Relaxed structures: KNaCr2Se4

In KNaCr2Se4, the spins of the Cr atoms were started parallel, alternating in sign from one plane of Cr to the next, or absent. Indices refer to the conventional cell of the ordered crystal (C2/m). On the hexagonal axes of the simpler crystal in which Na and K aren't told apart, (010) is of the type {11-20} and (100) is of the type {0001}. The atoms, the lattice and the sizes of the moments relaxed in each state.

KNaCr2Se4 (C2/m), spins ferromagnetic, relaxed in SCAN (GPAW):
{"group": "C2/m", "cell": {"a": 14.327, "b": 3.787, "c": 6.574, "beta": 98.72}, "sites": [["Cr", "4i", 0.2466, 0.5, 0.7503], ["K", "2c", 0, 0, 0.5], ["Na", "2b", 0, 0.5, 0], ["Se", "4i", 0.152, 0, 0.8942], ["Se", "4i", 0.1574, 0.5, 0.377]]}

KNaCr2Se4 (C2/m), spins ferromagnetic, relaxed in vdW-DF-cx (SIESTA):
{"group": "C2/m", "cell": {"a": 14.333, "b": 3.785, "c": 6.565, "beta": 98.73}, "sites": [["Cr", "4i", 0.2462, 0.5, 0.7496], ["K", "2c", 0, 0, 0.5], ["Na", "2b", 0, 0.5, 0], ["Se", "4i", 0.1523, 0, 0.8942], ["Se", "4i", 0.1574, 0.5, 0.3767]]}

KNaCr2Se4 (C2/m), spins alternating (001) planes, relaxed in PBEsol (GPAW):
{"group": "C2/m", "cell": {"a": 14.323, "b": 3.744, "c": 6.411, "beta": 97.98}, "sites": [["Cr", "4i", 0.2459, 0.5, 0.2518], ["K", "2a", 0, 0, 0], ["Na", "2d", 0, 0.5, 0.5], ["Se", "4i", 0.1517, 0, 0.3948], ["Se", "4i", 0.1586, 0.5, 0.8766]]}

KNaCr2Se4 (C2/m), spins alternating (001) planes, relaxed in vdW-DF-cx (SIESTA):
{"group": "C2/m", "cell": {"a": 14.423, "b": 3.78, "c": 6.492, "beta": 98.1}, "sites": [["Cr", "4i", 0.2462, 0.5, 0.2515], ["K", "2a", 0, 0, 0], ["Na", "2d", 0, 0.5, 0.5], ["Se", "4i", 0.1509, 0, 0.394], ["Se", "4i", 0.1573, 0.5, 0.8769]]}

KNaCr2Se4 (C2/m), spins alternating (010) planes, relaxed in PBEsol (GPAW):
{"group": "C2/m", "cell": {"a": 14.325, "b": 3.743, "c": 6.412, "beta": 97.98}, "sites": [["Cr", "4i", 0.2459, 0.5, 0.7518], ["K", "2c", 0, 0, 0.5], ["Na", "2b", 0, 0.5, 0], ["Se", "4i", 0.1518, 0, 0.8949], ["Se", "4i", 0.1587, 0.5, 0.3766]]}

KNaCr2Se4 (C2/m), spins alternating (010) planes, relaxed in vdW-DF-cx (SIESTA):
{"group": "C2/m", "cell": {"a": 14.427, "b": 3.779, "c": 6.492, "beta": 98.09}, "sites": [["Cr", "4i", 0.2462, 0.5, 0.7515], ["K", "2c", 0, 0, 0.5], ["Na", "2b", 0, 0.5, 0], ["Se", "4i", 0.1509, 0, 0.894], ["Se", "4i", 0.1574, 0.5, 0.377]]}

KNaCr2Se4 (C2/m), spins alternating (100) planes, relaxed in PBEsol (GPAW):
{"group": "C2/m", "cell": {"a": 14.21, "b": 3.751, "c": 6.506, "beta": 98.75}, "sites": [["Cr", "4i", 0.2459, 0.5, 0.7495], ["K", "2c", 0, 0, 0.5], ["Na", "2b", 0, 0.5, 0], ["Se", "4i", 0.1535, 0, 0.8951], ["Se", "4i", 0.1589, 0.5, 0.3766]]}

KNaCr2Se4 (C2/m), spins alternating (100) planes, relaxed in vdW-DF-cx (SIESTA):
{"group": "C2/m", "cell": {"a": 14.331, "b": 3.785, "c": 6.566, "beta": 98.7}, "sites": [["Cr", "4i", 0.2461, 0.5, 0.7496], ["K", "2c", 0, 0, 0.5], ["Na", "2b", 0, 0.5, 0], ["Se", "4i", 0.1523, 0, 0.8943], ["Se", "4i", 0.1575, 0.5, 0.3769]]}

KNaCr2Se4 (C2/m), no spin, relaxed in PBEsol (GPAW):
{"group": "C2/m", "cell": {"a": 15.065, "b": 3.45, "c": 6.005, "beta": 96.33}, "sites": [["Cr", "4i", 0.2463, 0.5, 0.8], ["K", "2c", 0, 0, 0.5], ["Na", "2b", 0, 0.5, 0], ["Se", "4i", 0.1429, 0, 0.897], ["Se", "4i", 0.1688, 0.5, 0.392]]}

KNaCr2Se4 (C2/m), no spin, relaxed in SCAN (GPAW):
{"group": "C2/m", "cell": {"a": 14.984, "b": 3.506, "c": 6.081, "beta": 96.36}, "sites": [["Cr", "4i", 0.2467, 0.5, 0.7999], ["K", "2c", 0, 0, 0.5], ["Na", "2b", 0, 0.5, 0], ["Se", "4i", 0.143, 0, 0.8967], ["Se", "4i", 0.1673, 0.5, 0.389]]}
